Relaxed structures: Cd3PtAu2

In Cd3PtAu2, a fraction x of the Pt atoms was replaced by Ni. Every composition used one cell of 12 atoms with 2 of these sites, and the atoms and the lattice relaxed.

Cd3PtAu2 (P4/mmm), relaxed in r2SCAN (VASP):
{"group": "P4/mmm", "cell": {"a": 3.035, "c": 11.897}, "sites": [["Au", "2h", 0.5, 0.5, 0.17], ["Cd", "1a", 0, 0, 0], ["Cd", "2g", 0, 0, 0.3426], ["Pt", "1d", 0.5, 0.5, 0.5]]}

Cd3PtAu2 (P4/mmm), relaxed in PBEsol (VASP):
{"group": "P4/mmm", "cell": {"a": 2.996, "c": 11.852}, "sites": [["Au", "2h", 0.5, 0.5, 0.1699], ["Cd", "1a", 0, 0, 0], ["Cd", "2g", 0, 0, 0.3417], ["Pt", "1d", 0.5, 0.5, 0.5]]}

Cd6NiPtAu4 (I4/mmm), relaxed in PBEsol (VASP):
{"group": "I4/mmm", "cell": {"a": 4.222, "c": 23.436}, "sites": [["Au", "4e", 0, 0, 0.1644], ["Au", "4e", 0, 0, 0.3369], ["Cd", "4d", 0, 0.5, 0.25], ["Cd", "8g", 0, 0.5, 0.0765], ["Ni", "2b", 0, 0, 0.5], ["Pt", "2a", 0, 0, 0]]}

Cd6NiPtAu4 (I4/mmm), relaxed in optB88-vdW (SIESTA):
{"group": "I4/mmm", "cell": {"a": 4.413, "c": 22.633}, "sites": [["Au", "4e", 0, 0, 0.1639], ["Au", "4e", 0, 0, 0.3376], ["Cd", "4d", 0, 0.5, 0.25], ["Cd", "8g", 0, 0.5, 0.0758], ["Ni", "2b", 0, 0, 0.5], ["Pt", "2a", 0, 0, 0]]}

Cd3NiAu2 (P4/mmm), relaxed in r2SCAN (VASP):
{"group": "P4/mmm", "cell": {"a": 3.062, "c": 11.18}, "sites": [["Au", "2h", 0.5, 0.5, 0.1779], ["Cd", "1a", 0, 0, 0], ["Cd", "2g", 0, 0, 0.3569], ["Ni", "1d", 0.5, 0.5, 0.5]]}

Cd3NiAu2 (P4/mmm), relaxed in PBEsol (VASP):
{"group": "P4/mmm", "cell": {"a": 3.027, "c": 11.12}, "sites": [["Au", "2h", 0.5, 0.5, 0.1779], ["Cd", "1a", 0, 0, 0], ["Cd", "2g", 0, 0, 0.3561], ["Ni", "1d", 0.5, 0.5, 0.5]]}
